Monoclinic BaPtP2 from first principles

This crystal was built from BaPtAs2 (P2/m) by replacing As by P.

The geometry is from r2SCAN (our DFT code, 500 eV cutoff) under symmetry constraints. Values from the hybrid HSE06 (our DFT code) follow a separate relaxation.

Computing times, on virtual CPUs of a shared AMD EPYC server
Method | k-points | One run
r2SCAN (our DFT code) | 9×10×8 | 94 s on 1 CPU
MS2 (VASP) | 9×10×8 | not given
HSE06 (our DFT code) | 7×8×7 | 56 s on 4 CPUs
HISS+SOC (our DFT code) | 7×8×7 | 3.6 min on 8 CPUs
One run is the wall time to compute the 4-atom cell from scratch, at fixed geometry with those k-points, plus any analysis of its bands, orbitals and charges, which differs between methods.

The formation energy's elemental references include orthorhombic P. The plasma energy is the unscreened one, from the bands' slopes on the Fermi surface, which was sampled on a fine grid of its own, and not on the k-mesh. It is not the plasmon's energy, which is shifted by transitions between bands. Among metals that have been measured, Drude fits to optical data mostly come within 10% of such values for simple and noble metals. They are up to about 40% lower for transition metals and their compounds, and lower still for strongly correlated ones. The mean over directions is a root mean square. Spin-orbit coupling can matter with Pt: in tests on metals with 5d elements, it lowered the plasma energy by 5% typically and 17% at most. The product ρλ of resistivity and mean free path follows from the Fermi surface alone, which was sampled on a fine grid of its own, and not on the k-mesh. It assumes one mean free path λ for all electrons, and gives neither ρ nor λ by itself. The smaller it is, the less resistivity a thin film's or wire's surfaces add. As a guide to real films it is rough: among metals that have been measured, fits to resistivity against thickness match it for some, and are larger for most, at times tenfold. The mean over directions is a harmonic one. Spin-orbit coupling can matter with Pt: in tests on W and Pt, it raised ρλ by 10 to 25%. HSE06 tends to make a metal's bands too wide and its moments too large, so a GGA is often nearer to measurement.

The crystal is monoclinic (P2/m). Its primitive cell in POSCAR format:
BaPtP2
1.0
4.5828 0 0.075
0 3.918 0
-0.8937 0 5.2054
P Ba Pt
2 1 1
Direct
0.2357 0.5 0.5998
0.7643 0.5 0.4002
0 0 0
0.5 0 0.5

At 0 K, r2SCAN finds no imaginary vibration in a supercell of 72 atoms.

Method | Formation energy (eV/atom) | Volume per atom (Å³) | Drude plasma energy (mean over directions), in eV | Resistivity times mean free path, ρλ (mean over directions), in 10⁻¹⁶ Ω m²
r2SCAN | −1.054 | 23.43 | 1.78 | 94.8
HSE06 | −1.064 | 23.28 | n/a | n/a

It has no band gap in r2SCAN. It has none in HSE06 or HISS+SOC either.